Computed properties of In4GaAlN6 (Cm)

The starting structure is that of InN (P6_3mc), with 1/6 of the In replaced by Al and 1/6 of the In replaced by Ga in one ordered arrangement.

Method
The geometry is from PBEsol (Quantum ESPRESSO, 80 Ry cutoff) under symmetry constraints. Single-point runs followed with the hybrid HSE06@PBE (GPAW). Values from the machine-learned potential PET-OMAD-S follow a separate relaxation.

Computing times, on virtual CPUs of a shared server
Method | k-points | One run
PBEsol (Quantum ESPRESSO) | 8×8×3 | 7.8 min on 8 CPUs
r2SCAN (VASP) | 8×8×3 | not given
HSE06@PBE (GPAW) | 4×4×2 | not given
PET-OMAD-S | n/a | under 1 s on 1 CPU
One run is the wall time to compute the 12-atom cell from scratch, at fixed geometry with those k-points, plus any analysis of its bands, orbitals and charges, which differs between methods.

Properties
Method | Band gap (eV) | Formation energy (eV/atom) | Volume per atom (Å³) | Bulk modulus (GPa)
PBEsol | 0.40 | −0.312 | 13.88 | n/a
HSE06@PBE | 1.36 | n/a | n/a | n/a
PET-OMAD-S | n/a | −0.302 | 13.88 | 147

In PBEsol the gap is direct; the valence edge is mainly N p; the conduction edge is mainly N s and In s. The tight-binding model GFN1-xTB disagrees on the volume per atom, giving 15.58 Å³.

Stability
At 0 K, PET-OMAD-S finds no imaginary vibration in a supercell of 48 atoms.

Structure
The crystal is monoclinic (Cm). Its primitive cell in POSCAR format:
In4GaAlN6
1.0
1.6064 -1.6976 6.028
1.6064 1.6976 6.028
-8.1359 0 -0.0002
N Al Ga In
6 1 1 4
Direct
0.1489 0.1489 0.1609
0.7634 0.7634 0.9375
0.4886 0.4886 0.8666
0.0959 0.0959 0.5696
0.8218 0.8218 0.5195
0.4248 0.4248 0.2079
0.2758 0.2758 0.0584
0.5563 0.5563 0.1066
0.8866 0.8866 0.7914
0.6133 0.6133 0.7322
0.2205 0.2205 0.4338
0.9439 0.9439 0.3756

Al has 4 N at 1.94 to 1.97 Å; In has 4 N at 2.12 to 2.17 Å; Ga has 4 N at 1.92 to 2.04 Å.